Relaxed structures: SrAl2Si2

One point defect at a time was put into SrAl2Si2: Al vacancy; Al-on-Si antisite. The perfect cell has 30 atoms. Its lattice was held, and the atoms relaxed.

A neutral Al vacancy in SrAl2Si2 (P-3m1), 30-atom cell, relaxed in PBE (GPAW):
{"group": "P31m", "cell": {"a": 7.29, "c": 14.893}, "sites": [["Al", "1a", 0, 0, 0.3134], ["Al", "2b", "1/3", "2/3", 0.3129], ["Al", "2b", "1/3", "2/3", 0.8117], ["Al", "3c", 0, 0.33, 0.6905], ["Al", "3c", 0, 0.3334, 0.1868], ["Si", "1a", 0, 0, 0.1382], ["Si", "1a", 0, 0, 0.6387], ["Si", "2b", "1/3", "2/3", 0.1377], ["Si", "2b", "1/3", "2/3", 0.6389], ["Si", "3c", 0, 0.3232, 0.8592], ["Si", "3c", 0, 0.3338, 0.3617], ["Sr", "3c", 0, 0.6663, 0.9985], ["Sr", "3c", 0, 0.6671, 0.5015]]}

A neutral Al-on-Si antisite in SrAl2Si2 (P-3m1), 30-atom cell, relaxed in PBE (GPAW):
{"group": "P31m", "cell": {"a": 7.29, "c": 14.893}, "sites": [["Al", "1a", 0, 0, 0.3133], ["Al", "1a", 0, 0, 0.6333], ["Al", "1a", 0, 0, 0.8131], ["Al", "2b", "1/3", "2/3", 0.3122], ["Al", "2b", "1/3", "2/3", 0.8125], ["Al", "3c", 0, 0.3338, 0.1866], ["Al", "3c", 0, 0.3386, 0.6889], ["Si", "1a", 0, 0, 0.1386], ["Si", "2b", "1/3", "2/3", 0.1377], ["Si", "2b", "1/3", "2/3", 0.6388], ["Si", "3c", 0, 0.3329, 0.3609], ["Si", "3c", 0, 0.3339, 0.8641], ["Sr", "3c", 0, 0.6613, 0.4981], ["Sr", "3c", 0, 0.6682, 0.0011]]}
